Crystal record: In4HfO8 (C2/m)

In4HfO8 was built from Ga4SnO8 (C2/m) by replacing Ga by In, then replacing Sn by Hf.

r2SCAN: meta-GGA DFT, gave the structure
HSE06: hybrid DFT, relaxed for itself
PBEsol: plane-wave DFT, relaxed for itself
MACE-MPA-0: machine-learned potential, relaxed for itself

Computing times, on virtual CPUs of a shared AMD EPYC server
Method | k-points | One run
r2SCAN | 8×8×8 | 2.6 min on 2 CPUs
PBEsol | 8×8×8 | 2 min on 1 CPU
r2SCAN+D3(BJ) | 8×8×8 | 86 s on 6 CPUs
DD-RSH-CAM | 5×5×5 | 1.7 min on 4 CPUs
HSE06 | 5×5×5 | 63 s on 4 CPUs
MACE-MPA-0 | n/a | under 1 s on 1 CPU
One run is the wall time to compute the 13-atom cell from scratch, at fixed geometry with those k-points, plus any analysis of its bands, orbitals and charges, which differs between methods. One run of DD-RSH-CAM leaves out the run for its permittivity. Semilocal runs correct the energies, forces and stresses of HSE06 for a coarse k-mesh, and a single run's time leaves them out.

The HSE06 k-mesh is coarse, which can put its gap about 0.05 eV off.

data_In4HfO8
_symmetry_space_group_name_H-M 'C2/m'
_symmetry_Int_Tables_number 12
_cell_length_a 13.42
_cell_length_b 3.332
_cell_length_c 10.354
_cell_angle_alpha 90
_cell_angle_beta 124.6
_cell_angle_gamma 90
loop_
_atom_site_label
_atom_site_fract_x
_atom_site_fract_y
_atom_site_fract_z
O1 0.1096 0 0.69
O2 0.1598 0 0.2183
O3 0.3515 0 0.5359
O4 0.4464 0 0.0749
In1 0.2421 0 0.6374
In2 0.4647 0 0.2861
Hf1 0 0 0

Hf has 6 O at 2.05 to 2.13 Å.

Band gap (eV): r2SCAN gives 2.20, HSE06 gives 3.25, PBEsol gives 1.60
Formation energy (eV/atom): r2SCAN gives −2.189, HSE06 gives −2.008, PBEsol gives −1.980, MACE-MPA-0 gives −2.121
Volume per atom (Å³): r2SCAN gives 14.66, HSE06 gives 14.63, PBEsol gives 14.65, MACE-MPA-0 gives 15.16
Mean static permittivity: r2SCAN gives 12.7, PBEsol gives 13.8
Bulk modulus (GPa): HSE06 gives 133, PBEsol gives 122, MACE-MPA-0 gives 118
Harmonic-mean electron mass (m_e): r2SCAN gives 0.291, HSE06 gives 0.306, PBEsol gives 0.260

In r2SCAN the gap is nearly direct; the valence edge is mainly O p; the conduction edge is mainly In s and O s. The hybrid DD-RSH-CAM in a DFT program disagrees on the band gap, giving 4.55 eV.

At 0 K, r2SCAN finds no imaginary vibration at the zone centre.